Computed properties of Zr3SeTe5 (P3m1)

The starting structure is that of ZrTe2 (P-3m1), with 1/6 of the Te replaced by Se in one ordered arrangement.

VASP relaxed the cell in rev-vdW-DF2, with PBE PAW potentials (Se, Zr_sv, Te), a 450 eV cutoff, Gaussian smearing of 0.1 eV. That geometry also served for the hybrid HSE06+D3(BJ) (VASP) and mBEEF (VASP). A copy was also relaxed with r2SCAN+D3(BJ) (VASP).

Computing times, on virtual CPUs of a shared AMD EPYC server
Method | k-points | One run
rev-vdW-DF2 (VASP) | 9×9×2 | 2.3 min on 6 CPUs
r2SCAN+D3(BJ) (VASP) | 9×9×2 | 2.7 min on 4 CPUs
mBEEF (VASP) | 9×9×2 | 7.4 min on 2 CPUs
HSE12s (VASP) | 8×8×2 | 12 min on 16 CPUs
HSE06+D3(BJ) (VASP) | 8×8×2 | 11 min on 16 CPUs
One run is the wall time to compute the 9-atom cell from scratch, at fixed geometry with those k-points, plus any analysis of its bands, orbitals and charges, which differs between methods. HSE12s (VASP) takes its exact exchange from every second k-point along each axis. HSE06+D3(BJ) (VASP) takes its exact exchange from every second k-point along each axis.

HSE06+D3(BJ) tends to make a metal's bands too wide and its moments too large, so a GGA is often nearer to measurement. mBEEF is a meta-GGA that was fitted to molecules, solids and adsorption together. The density of states is a broadened average over interpolated bands, and can be 20% or more from the value at the Fermi level itself.

Property | Method and value
Formation energy (eV/atom) | rev-vdW-DF2 gives −0.972, r2SCAN+D3(BJ) gives −1.143
Volume per atom (Å³) | rev-vdW-DF2 gives 28.99, r2SCAN+D3(BJ) gives 29.95
Density of states at E_F (states/eV per atom) | rev-vdW-DF2 gives 0.31, HSE06+D3(BJ) gives 0.16, r2SCAN+D3(BJ) gives 0.20, mBEEF gives 0.24

It has no band gap in rev-vdW-DF2, and the states at the Fermi level are mainly Zr d and Te p. It has none in HSE12s or HSE06+D3(BJ) either.

data_Zr3SeTe5
_symmetry_space_group_name_H-M 'P3m1'
_symmetry_Int_Tables_number 156
_cell_length_a 3.904
_cell_length_b 3.904
_cell_length_c 19.77
_cell_angle_alpha 90
_cell_angle_beta 90
_cell_angle_gamma 120
loop_
_atom_site_label
_atom_site_fract_x
_atom_site_fract_y
_atom_site_fract_z
Se1 0 0 0.9155
Zr1 0.3333 0.6667 0.9908
Zr2 0.3333 0.6667 0.3323
Zr3 0.3333 0.6667 0.6706
Te1 0 0 0.2401
Te2 0.6667 0.3333 0.085
Te3 0 0 0.5783
Te4 0.6667 0.3333 0.4246
Te5 0.6667 0.3333 0.7628